Relaxed structures: Sn2GeSi3N8

In Sn2GeSi3N8, one Ge atom in 4 was replaced by Ga or Pb. All runs used one cell of 56 atoms, in which the atoms and the lattice relaxed.

Sn2GeSi3N8 (C2/m), relaxed in r2SCAN:
{"group": "C2/m", "cell": {"a": 10.087, "b": 5.874, "c": 5.846, "beta": 125.14}, "sites": [["Ge", "2c", 0, 0, 0.5], ["N", "4i", 0.2351, 0, 0.2259], ["N", "4i", 0.2413, 0, 0.7472], ["N", "8j", 0.0068, 0.2371, 0.7644], ["Si", "2a", 0, 0, 0], ["Si", "4i", 0.1326, 0.5, 0.8847], ["Sn", "4f", 0.25, 0.25, 0.5]]}

Sn2GeSi3N8 (C2/m), relaxed in PBEsol:
{"group": "C2/m", "cell": {"a": 10.098, "b": 5.878, "c": 5.852, "beta": 125.11}, "sites": [["Ge", "2c", 0, 0, 0.5], ["N", "4i", 0.2347, 0, 0.2249], ["N", "4i", 0.2411, 0, 0.7471], ["N", "8j", 0.0071, 0.2369, 0.7652], ["Si", "2a", 0, 0, 0], ["Si", "4i", 0.1321, 0.5, 0.8842], ["Sn", "4f", 0.25, 0.25, 0.5]]}

Sn2GeSi3N8 (C2/m), relaxed in r2SCAN+rVV10:
{"group": "C2/m", "cell": {"a": 10.072, "b": 5.864, "c": 5.837, "beta": 125.13}, "sites": [["Ge", "2c", 0, 0, 0.5], ["N", "4i", 0.2351, 0, 0.2258], ["N", "4i", 0.2413, 0, 0.7472], ["N", "8j", 0.0069, 0.2372, 0.7645], ["Si", "2a", 0, 0, 0], ["Si", "4i", 0.1324, 0.5, 0.8845], ["Sn", "4f", 0.25, 0.25, 0.5]]}

Sn2GeSi3N8 (C2/m), relaxed in HSE06:
{"group": "C2/m", "cell": {"a": 10.058, "b": 5.855, "c": 5.826, "beta": 125.15}, "sites": [["Ge", "2c", 0, 0, 0.5], ["N", "4i", 0.2349, 0, 0.226], ["N", "4i", 0.2409, 0, 0.7464], ["N", "8j", 0.0068, 0.2369, 0.7642], ["Si", "2a", 0, 0, 0], ["Si", "4i", 0.1325, 0.5, 0.8847], ["Sn", "4f", 0.25, 0.25, 0.5]]}

Sn2GeSi3N8 (C2/m), relaxed in revPBE0:
{"group": "C2/m", "cell": {"a": 10.085, "b": 5.872, "c": 5.842, "beta": 125.15}, "sites": [["Ge", "2c", 0, 0, 0.5], ["N", "4i", 0.235, 0, 0.2262], ["N", "4i", 0.241, 0, 0.7464], ["N", "8j", 0.0067, 0.2369, 0.7641], ["Si", "2a", 0, 0, 0], ["Si", "4i", 0.1325, 0.5, 0.8847], ["Sn", "4f", 0.25, 0.25, 0.5]]}

Ga substituting for Ge in Sn2GeSi3N8 (C2/m), 1 in 4, relaxed in r2SCAN:
{"group": "C2/m", "cell": {"a": 11.708, "b": 11.769, "c": 10.056, "beta": 125.02}, "sites": [["Ga", "2b", 0, 0.5, 0], ["Ge", "2a", 0, 0, 0], ["Ge", "4h", 0, 0.2515, 0.5], ["N", "4i", 0.1241, 0, 0.2424], ["N", "4i", 0.1266, 0.5, 0.2465], ["N", "4i", 0.1361, 0, 0.7637], ["N", "4i", 0.1367, 0.5, 0.7658], ["N", "8j", 0.122, 0.2508, 0.74], ["N", "8j", 0.1316, 0.1178, 0.007], ["N", "8j", 0.132, 0.1321, 0.5068], ["N", "8j", 0.1321, 0.3687, 0.5068], ["N", "8j", 0.1373, 0.3782, 0.0085], ["N", "8j", 0.138, 0.2495, 0.2652], ["Si", "4f", 0.25, 0.25, 0.5], ["Si", "4i", 0.1921, 0.5, 0.6328], ["Si", "4i", 0.1925, 0, 0.6314], ["Si", "4i", 0.2497, 0.5, 0.0014], ["Si", "8j", 0.1938, 0.2501, 0.132], ["Sn", "8j", 0.0001, 0.1252, 0.25], ["Sn", "8j", 0.0008, 0.3752, 0.2478]]}

Ga substituting for Ge in Sn2GeSi3N8 (C2/m), 1 in 4, relaxed in PBEsol:
{"group": "C2/m", "cell": {"a": 11.72, "b": 11.776, "c": 10.066, "beta": 124.99}, "sites": [["Ga", "2b", 0, 0.5, 0], ["Ge", "2a", 0, 0, 0], ["Ge", "4h", 0, 0.2515, 0.5], ["N", "4i", 0.1241, 0, 0.2422], ["N", "4i", 0.1265, 0.5, 0.246], ["N", "4i", 0.1365, 0, 0.764], ["N", "4i", 0.1371, 0.5, 0.7662], ["N", "8j", 0.122, 0.2508, 0.7398], ["N", "8j", 0.1321, 0.1176, 0.0073], ["N", "8j", 0.1325, 0.1322, 0.5071], ["N", "8j", 0.1325, 0.3686, 0.5071], ["N", "8j", 0.1377, 0.3785, 0.0088], ["N", "8j", 0.1385, 0.2495, 0.2655], ["Si", "4f", 0.25, 0.25, 0.5], ["Si", "4i", 0.1918, 0.5, 0.6323], ["Si", "4i", 0.1922, 0, 0.631], ["Si", "4i", 0.2497, 0.5, 0.0014], ["Si", "8j", 0.1936, 0.25, 0.1316], ["Sn", "8j", 0.0001, 0.1252, 0.25], ["Sn", "8j", 0.0009, 0.3752, 0.2477]]}

Ga substituting for Ge in Sn2GeSi3N8 (C2/m), 1 in 4, relaxed in r2SCAN+rVV10:
{"group": "C2/m", "cell": {"a": 11.69, "b": 11.748, "c": 10.04, "beta": 125.0}, "sites": [["Ga", "2b", 0, 0.5, 0], ["Ge", "2a", 0, 0, 0], ["Ge", "4h", 0, 0.2515, 0.5], ["N", "4i", 0.1242, 0, 0.2424], ["N", "4i", 0.1267, 0.5, 0.2464], ["N", "4i", 0.1361, 0, 0.7636], ["N", "4i", 0.1367, 0.5, 0.7658], ["N", "8j", 0.1221, 0.2508, 0.74], ["N", "8j", 0.1316, 0.1178, 0.0071], ["N", "8j", 0.132, 0.1321, 0.5069], ["N", "8j", 0.1321, 0.3687, 0.5069], ["N", "8j", 0.1373, 0.3783, 0.0086], ["N", "8j", 0.1381, 0.2495, 0.2652], ["Si", "4f", 0.25, 0.25, 0.5], ["Si", "4i", 0.1919, 0.5, 0.6326], ["Si", "4i", 0.1922, 0, 0.6312], ["Si", "4i", 0.2497, 0.5, 0.0014], ["Si", "8j", 0.1937, 0.25, 0.1319], ["Sn", "8j", 0.0001, 0.1252, 0.25], ["Sn", "8j", 0.0008, 0.3752, 0.2478]]}

Ga substituting for Ge in Sn2GeSi3N8 (C2/m), 1 in 4, relaxed in HSE06:
{"group": "C2/m", "cell": {"a": 11.669, "b": 11.73, "c": 10.028, "beta": 125.0}, "sites": [["Ga", "2b", 0, 0.5, 0], ["Ge", "2a", 0, 0, 0], ["Ge", "4h", 0, 0.2515, 0.5], ["N", "4i", 0.1237, 0, 0.2419], ["N", "4i", 0.1263, 0.5, 0.2463], ["N", "4i", 0.1361, 0, 0.7639], ["N", "4i", 0.1367, 0.5, 0.766], ["N", "8j", 0.1216, 0.2508, 0.7395], ["N", "8j", 0.1315, 0.1176, 0.0069], ["N", "8j", 0.1319, 0.1322, 0.5067], ["N", "8j", 0.132, 0.3686, 0.5068], ["N", "8j", 0.1375, 0.3782, 0.0083], ["N", "8j", 0.138, 0.2495, 0.2653], ["Si", "4f", 0.25, 0.25, 0.5], ["Si", "4i", 0.1921, 0.5, 0.6327], ["Si", "4i", 0.1923, 0, 0.6313], ["Si", "4i", 0.2498, 0.5, 0.0014], ["Si", "8j", 0.1939, 0.2499, 0.1321], ["Sn", "8j", 0.0001, 0.1252, 0.25], ["Sn", "8j", 0.0009, 0.3753, 0.248]]}

Pb substituting for Ge in Sn2GeSi3N8 (C2/m), 1 in 4, relaxed in r2SCAN:
{"group": "C2/m", "cell": {"a": 11.77, "b": 11.805, "c": 10.155, "beta": 125.09}, "sites": [["Ge", "2a", 0, 0, 0], ["Ge", "4h", 0, 0.2477, 0.5], ["N", "4i", 0.1237, 0, 0.2423], ["N", "4i", 0.1321, 0.5, 0.2638], ["N", "4i", 0.1365, 0, 0.7634], ["N", "4i", 0.1373, 0.5, 0.7646], ["N", "8j", 0.1221, 0.2496, 0.7384], ["N", "8j", 0.13, 0.1322, 0.5041], ["N", "8j", 0.1306, 0.1163, 0.0074], ["N", "8j", 0.1328, 0.3676, 0.5088], ["N", "8j", 0.1367, 0.2505, 0.2636], ["N", "8j", 0.1426, 0.3723, 0.0038], ["Pb", "2b", 0, 0.5, 0], ["Si", "4f", 0.25, 0.25, 0.5], ["Si", "4i", 0.1878, 0, 0.6264], ["Si", "4i", 0.1933, 0.5, 0.632], ["Si", "4i", 0.2454, 0, 0.0032], ["Si", "8j", 0.1949, 0.2481, 0.1334], ["Sn", "8j", 0.0003, 0.3741, 0.2547], ["Sn", "8j", 0.0004, 0.1252, 0.7512]]}

Pb substituting for Ge in Sn2GeSi3N8 (C2/m), 1 in 4, relaxed in PBEsol:
{"group": "C2/m", "cell": {"a": 11.783, "b": 11.811, "c": 10.164, "beta": 125.07}, "sites": [["Ge", "2a", 0, 0, 0], ["Ge", "4h", 0, 0.2477, 0.5], ["N", "4i", 0.1236, 0, 0.242], ["N", "4i", 0.1321, 0.5, 0.2638], ["N", "4i", 0.137, 0, 0.764], ["N", "4i", 0.1378, 0.5, 0.765], ["N", "8j", 0.1221, 0.2495, 0.7381], ["N", "8j", 0.1304, 0.1323, 0.5043], ["N", "8j", 0.1309, 0.1163, 0.0077], ["N", "8j", 0.1333, 0.3675, 0.5092], ["N", "8j", 0.1372, 0.2505, 0.2641], ["N", "8j", 0.1433, 0.3726, 0.004], ["Pb", "2b", 0, 0.5, 0], ["Si", "4f", 0.25, 0.25, 0.5], ["Si", "4i", 0.1874, 0, 0.6259], ["Si", "4i", 0.193, 0.5, 0.6316], ["Si", "4i", 0.2456, 0, 0.0027], ["Si", "8j", 0.1947, 0.2479, 0.133], ["Sn", "8j", 0.0003, 0.3741, 0.2547], ["Sn", "8j", 0.0004, 0.1252, 0.7513]]}

Pb substituting for Ge in Sn2GeSi3N8 (C2/m), 1 in 4, relaxed in r2SCAN+rVV10:
{"group": "C2/m", "cell": {"a": 11.752, "b": 11.784, "c": 10.139, "beta": 125.09}, "sites": [["Ge", "2a", 0, 0, 0], ["Ge", "4h", 0, 0.2477, 0.5], ["N", "4i", 0.1237, 0, 0.2423], ["N", "4i", 0.1321, 0.5, 0.2638], ["N", "4i", 0.1366, 0, 0.7635], ["N", "4i", 0.1374, 0.5, 0.7646], ["N", "8j", 0.1221, 0.2496, 0.7383], ["N", "8j", 0.13, 0.1322, 0.5042], ["N", "8j", 0.1306, 0.1164, 0.0075], ["N", "8j", 0.1329, 0.3677, 0.509], ["N", "8j", 0.1367, 0.2505, 0.2636], ["N", "8j", 0.1427, 0.3724, 0.0038], ["Pb", "2b", 0, 0.5, 0], ["Si", "4f", 0.25, 0.25, 0.5], ["Si", "4i", 0.1876, 0, 0.6263], ["Si", "4i", 0.1932, 0.5, 0.6318], ["Si", "4i", 0.2455, 0, 0.0031], ["Si", "8j", 0.1948, 0.248, 0.1332], ["Sn", "8j", 0.0003, 0.3741, 0.2547], ["Sn", "8j", 0.0005, 0.1252, 0.7512]]}

Pb substituting for Ge in Sn2GeSi3N8 (C2/m), 1 in 4, relaxed in HSE06:
{"group": "C2/m", "cell": {"a": 11.729, "b": 11.765, "c": 10.124, "beta": 125.12}, "sites": [["Ge", "2a", 0, 0, 0], ["Ge", "4h", 0, 0.2476, 0.5], ["N", "4i", 0.1232, 0, 0.2419], ["N", "4i", 0.1314, 0.5, 0.2627], ["N", "4i", 0.1365, 0, 0.7638], ["N", "4i", 0.1373, 0.5, 0.7647], ["N", "8j", 0.1218, 0.2495, 0.7381], ["N", "8j", 0.13, 0.1322, 0.5041], ["N", "8j", 0.1305, 0.1163, 0.0073], ["N", "8j", 0.1328, 0.3675, 0.5089], ["N", "8j", 0.1366, 0.2505, 0.2639], ["N", "8j", 0.1422, 0.3729, 0.0037], ["Pb", "2b", 0, 0.5, 0], ["Si", "4f", 0.25, 0.25, 0.5], ["Si", "4i", 0.1879, 0, 0.6265], ["Si", "4i", 0.1933, 0.5, 0.6319], ["Si", "4i", 0.2456, 0, 0.0028], ["Si", "8j", 0.1947, 0.2481, 0.1332], ["Sn", "8j", 0.0002, 0.3741, 0.2548], ["Sn", "8j", 0.0004, 0.1252, 0.7512]]}

Pb substituting for Ge in Sn2GeSi3N8 (C2/m), 1 in 4, relaxed in revPBE0:
{"group": "C2/m", "cell": {"a": 11.761, "b": 11.798, "c": 10.152, "beta": 125.12}, "sites": [["Ge", "2a", 0, 0, 0], ["Ge", "4h", 0, 0.2476, 0.5], ["N", "4i", 0.1233, 0, 0.242], ["N", "4i", 0.1313, 0.5, 0.2626], ["N", "4i", 0.1364, 0, 0.7637], ["N", "4i", 0.1372, 0.5, 0.7646], ["N", "8j", 0.1218, 0.2495, 0.7382], ["N", "8j", 0.1299, 0.1322, 0.5041], ["N", "8j", 0.1304, 0.1163, 0.0072], ["N", "8j", 0.1327, 0.3675, 0.5088], ["N", "8j", 0.1365, 0.2505, 0.2638], ["N", "8j", 0.142, 0.3729, 0.0037], ["Pb", "2b", 0, 0.5, 0], ["Si", "4f", 0.25, 0.25, 0.5], ["Si", "4i", 0.188, 0, 0.6266], ["Si", "4i", 0.1933, 0.5, 0.632], ["Si", "4i", 0.2456, 0, 0.0029], ["Si", "8j", 0.1948, 0.2481, 0.1332], ["Sn", "8j", 0.0003, 0.3741, 0.2548], ["Sn", "8j", 0.0004, 0.1252, 0.7512]]}
